Computed properties of Hf3MoN (Pm-3m)

This crystal was modelled from Hf3TiN (Pm-3m) by replacing Ti by Mo.

Structure relaxed by r2SCAN in our DFT code. Also run on that structure: the hybrid HSE06 (our DFT code). Relaxed separately: PBEsol (our DFT code) and the machine-learned potential SevenNet-0.

Computing times, on virtual CPUs of a shared AMD EPYC server
Method | k-points | One run
r2SCAN (our DFT code) | 9×9×9 | 30 s on 1 CPU
r2SCAN (VASP) | 9×9×9 | not given
PBEsol (our DFT code) | 9×9×9 | 19 s on 1 CPU
MVS (VASP) | 9×9×9 | not given
r2SCAN+SOC (VASP) | 9×9×9 | not given
rSCAN (VASP) | 9×9×9 | not given
HSE06 (our DFT code) | 7×7×7 | 43 s on 4 CPUs
SevenNet-0 | n/a | under 1 s on 1 CPU
PBEsol+DMFT (w2dynamics) | 16×16×16 | not given
One run is the wall time to compute the 5-atom cell from scratch, at fixed geometry with those k-points, plus any analysis of its bands, orbitals and charges, which differs between methods. DMFT's k-points and times are for primitive cells, which can have fewer atoms, and one run covers its bands and all the iterations of its loop.

A machine-learned potential finds that this structure, once disturbed, distorts and gains at least 65 meV per atom. HSE06 tends to make a metal's bands too wide and its moments too large, so a GGA is often nearer to measurement. The density of states is a broadened average over interpolated bands, and can be 20% or more from the value at the Fermi level itself.

The crystal is cubic (Pm-3m). Its primitive cell in JSON:
{"lattice_angstrom": [[4.3996, 0.0, 0.0], [0.0, 4.3996, 0.0], [0.0, 0.0, 4.3996]], "species": ["N", "Mo", "Hf", "Hf", "Hf"], "fractional": [[0.5, 0.5, 0.5], [0.0, 0.0, 0.0], [0.0, 0.5, 0.5], [0.5, 0.0, 0.5], [0.5, 0.5, 0.0]]}

Property | Method and value
Formation energy (eV/atom) | r2SCAN gives −0.717, PBEsol gives −0.688, SevenNet-0 gives −0.716
Volume per atom (Å³) | r2SCAN gives 17.03, PBEsol gives 16.65, SevenNet-0 gives 17.34
Bulk modulus (GPa) | PBEsol gives 189, SevenNet-0 gives 182
Density of states at E_F (states/eV per atom) | r2SCAN gives 0.49, HSE06 gives 0.38, PBEsol gives 0.57
Shear modulus (GPa) | PBEsol gives 87, SevenNet-0 gives 43
Debye temperature from elasticity (K) | PBEsol gives 338, SevenNet-0 gives 242
Highest phonon at Γ (cm⁻¹) | PBEsol gives 573, SevenNet-0 gives 341

It has no band gap in r2SCAN, and the states at the Fermi level are mainly Hf d and Mo d. It has none in HSE06 either. Dynamical mean-field theory (PBEsol+DMFT in w2dynamics; U = 3.7 eV and J = 0.53 eV on Mo d; a static U of 6 eV on N p) describes the paramagnet at 600 K. Such results depend on U and J, and some true Mott insulators stay metals. The paramagnet is a Fermi liquid. It has a mass enhancement of 1.1 and no large unscreened d moment.

At 0 K, PBEsol finds no imaginary vibration at the zone centre, though SevenNet-0 finds it unstable, with imaginary vibration in a supercell of 40 atoms (down to 56i cm⁻¹).